Relaxed structures: Sc4InN5

Films of Sc4InN5 with (001) faces were cut to different thicknesses. Each has the bulk's composition, and bare surfaces. The in-plane lattice was held at the bulk's, and all atoms relaxed.

The (001) surface of Sc4InN5 (I4/m), 4.5 Å film, relaxed in PBE (Quantum ESPRESSO):
20
Lattice="7.2073 0 0 0 7.2073 0 0 0 15.2747" pbc="T T F"
N 0 0 6.377
Sc 5.064 0.711 6.56
N 2.853 1.389 6.585
Sc 0.711 2.143 6.56
N 5.818 2.853 6.585
In 3.604 3.604 6.565
N 1.389 4.354 6.585
Sc 6.496 5.064 6.56
N 4.354 5.818 6.585
Sc 2.143 6.496 6.56
In 0 0 8.709
N 4.993 0.75 8.69
Sc 2.893 1.46 8.715
N 0.75 2.215 8.69
Sc 5.747 2.893 8.715
Sc 1.46 4.315 8.715
N 6.457 4.993 8.69
Sc 4.315 5.747 8.715
N 2.215 6.457 8.69
N 3.604 3.604 8.897

The (001) surface of Sc4InN5 (I4/m), 6.8 Å film, relaxed in PBE (Quantum ESPRESSO):
30
Lattice="7.2073 0 0 0 7.2073 0 0 0 17.5493" pbc="T T F"
N 0 0 6.479
N 2.842 1.374 6.544
N 5.833 2.842 6.544
In 3.604 3.604 6.484
N 1.374 4.366 6.544
N 4.366 5.833 6.544
Sc 5.05 0.704 6.58
Sc 0.704 2.158 6.58
Sc 6.503 5.05 6.58
Sc 2.158 6.503 6.58
In 0 0 8.775
N 4.973 0.76 8.775
Sc 2.895 1.476 8.775
N 0.76 2.235 8.775
Sc 5.731 2.895 8.775
N 3.604 3.604 8.775
Sc 1.476 4.312 8.775
N 6.447 4.973 8.775
Sc 4.312 5.731 8.775
N 2.235 6.447 8.775
Sc 5.05 0.704 10.969
N 2.842 1.374 11.005
Sc 0.704 2.158 10.969
N 5.833 2.842 11.005
N 1.374 4.366 11.005
Sc 6.503 5.05 10.969
N 4.366 5.833 11.005
Sc 2.158 6.503 10.969
N 0 0 11.07
In 3.604 3.604 11.066

The (001) surface of Sc4InN5 (I4/m), 9.1 Å film, relaxed in PBE (Quantum ESPRESSO):
40
Lattice="7.2073 0 0 0 7.2073 0 0 0 19.824" pbc="T T F"
N 0 0 6.451
In 3.604 3.604 6.506
Sc 5.046 0.717 6.577
N 2.845 1.381 6.558
Sc 0.717 2.162 6.577
N 5.826 2.845 6.558
N 1.381 4.362 6.558
Sc 6.491 5.046 6.577
N 4.362 5.826 6.558
Sc 2.162 6.491 6.577
In 0 0 8.726
N 4.97 0.766 8.752
Sc 2.893 1.46 8.777
N 0.766 2.237 8.752
Sc 5.748 2.893 8.777
N 3.604 3.604 8.827
Sc 1.46 4.314 8.777
N 6.441 4.97 8.752
Sc 4.314 5.748 8.777
N 2.237 6.441 8.752
N 0 0 10.997
Sc 5.063 0.711 11.047
Sc 0.711 2.144 11.047
Sc 6.497 5.063 11.047
Sc 2.144 6.497 11.047
N 2.838 1.366 11.072
N 5.841 2.838 11.072
In 3.604 3.604 11.098
N 1.366 4.37 11.072
N 4.37 5.841 11.072
Sc 2.887 1.442 13.247
Sc 5.765 2.887 13.247
Sc 1.442 4.32 13.247
Sc 4.32 5.765 13.247
In 0 0 13.318
N 4.984 0.759 13.266
N 0.759 2.223 13.266
N 6.449 4.984 13.266
N 2.223 6.449 13.266
N 3.604 3.604 13.373
